Crystal record: InZn2Sn (Fm-3m)

This crystal was built from InGa2Sn (Fm-3m) by replacing Ga by Zn.

Method
Structure relaxed by r2SCAN in our DFT code. Relaxed separately: the hybrid HSE06 (our DFT code).

Computing times, on virtual CPUs of a shared AMD EPYC server
Method | k-points | One run
r2SCAN (our DFT code) | 9×9×9 | 18 s on 1 CPU
r2SCAN (VASP) | 9×9×9 | not given
MS-PBEl (VASP) | 9×9×9 | not given
LAK (VASP) | 9×9×9 | not given
HSE06 (our DFT code) | 7×7×7 | 27 s on 2 CPUs
One run is the wall time to compute the 4-atom cell from scratch, at fixed geometry with those k-points, plus any analysis of its bands, orbitals and charges, which differs between methods.

A machine-learned potential finds that this structure, once disturbed, distorts and gains at least 67 meV per atom. The plasma energy is the unscreened one, from the bands' slopes on the Fermi surface, which was sampled on a fine grid of its own, and not on the k-mesh. It is not the plasmon's energy, which is shifted by transitions between bands. Among metals that have been measured, Drude fits to optical data mostly come within 10% of such values for simple and noble metals. They are up to about 40% lower for transition metals and their compounds, and lower still for strongly correlated ones. The product ρλ of resistivity and mean free path follows from the Fermi surface alone, which was sampled on a fine grid of its own, and not on the k-mesh. It assumes one mean free path λ for all electrons, and gives neither ρ nor λ by itself. The smaller it is, the less resistivity a thin film's or wire's surfaces add. As a guide to real films it is rough: among metals that have been measured, fits to resistivity against thickness match it for some, and are larger for most, at times tenfold. HSE06 tends to make a metal's bands too wide and its moments too large, so a GGA is often nearer to measurement.

Structure
The crystal is cubic (Fm-3m). Its primitive cell in JSON:
{"lattice_angstrom": [[0.0, 3.4809, 3.4809], [3.4809, 0.0, 3.4809], [3.4809, 3.4809, 0.0]], "species": ["Zn", "Zn", "In", "Sn"], "fractional": [[0.25, 0.25, 0.25], [0.75, 0.75, 0.75], [0.0, 0.0, 0.0], [0.5, 0.5, 0.5]]}

Properties
Method | Formation energy (eV/atom) | Volume per atom (Å³) | Drude plasma energy (mean over directions), in eV | Resistivity times mean free path, ρλ (mean over directions), in 10⁻¹⁶ Ω m²
r2SCAN | 0.229 | 21.09 | 10.56 | 7.04
HSE06 | 0.178 | 21.75 | n/a | n/a

It has no band gap in r2SCAN. It has none in HSE06 either.

Stability
At 0 K, HSE06 finds almost no stiffness against one strain. In r2SCAN it is unstable against its elements.